Relaxed structures: ScGaAl2N4

Shear strain was applied to ScGaAl2N4 between [001] and [010]. The strain is the decrease of the right angle between them, in hundredths of a radian. Indices refer to the conventional cell of the ordered crystal (Pm). On the hexagonal axes of the simpler crystal in which Sc and Ga aren't told apart, [001] is of the type <10-10> and [010] is of the type <11-20>. Only the atoms relaxed in the strained cells.

ScGaAl2N4 (Pm), +1.8% shear strain between [001] and [010], relaxed in PBE (VASP):
8
Lattice="-0.015 -0.0001 -5.2002 -0.0292 -3.2436 0 -5.6345 -0.0507 -0.0003" pbc="T T T"
Al -3.778 -3.276 -5.187
Al -0.995 -1.637 -5.199
N -1.044 -1.65 -3.296
N -3.68 -0.035 -3.301
Sc -4.716 -1.651 -2.632
Ga -1.884 -0.019 -2.599
N -1.906 -3.257 -0.601
N -4.719 -1.654 -0.484

ScGaAl2N4 (Pm), +3.6% shear strain between [001] and [010], relaxed in PBE (VASP):
8
Lattice="-0.015 -0.0003 -5.2002 -0.0584 -3.2436 0 -5.6345 -0.1014 -0.0003" pbc="T T T"
Al -3.807 -3.309 -5.187
Al -1.009 -1.652 -5.199
N -1.058 -1.678 -3.296
N -3.68 -0.07 -3.301
Sc -4.731 -1.681 -2.632
Ga -1.884 -0.038 -2.599
N -1.936 -3.27 -0.601
N -4.734 -1.685 -0.484

ScGaAl2N4 (Pm), +5.4% shear strain between [001] and [010], relaxed in PBE (VASP):
8
Lattice="-0.015 -0.0004 -5.2002 -0.0876 -3.2436 0 -5.6345 -0.1521 -0.0003" pbc="T T T"
Al -3.836 -3.341 -5.186
Al -1.024 -1.666 -5.199
N -1.071 -1.707 -3.295
N -3.679 -0.105 -3.301
Sc -4.746 -1.71 -2.633
Ga -1.885 -0.056 -2.599
N -1.965 -3.283 -0.601
N -4.75 -1.717 -0.484
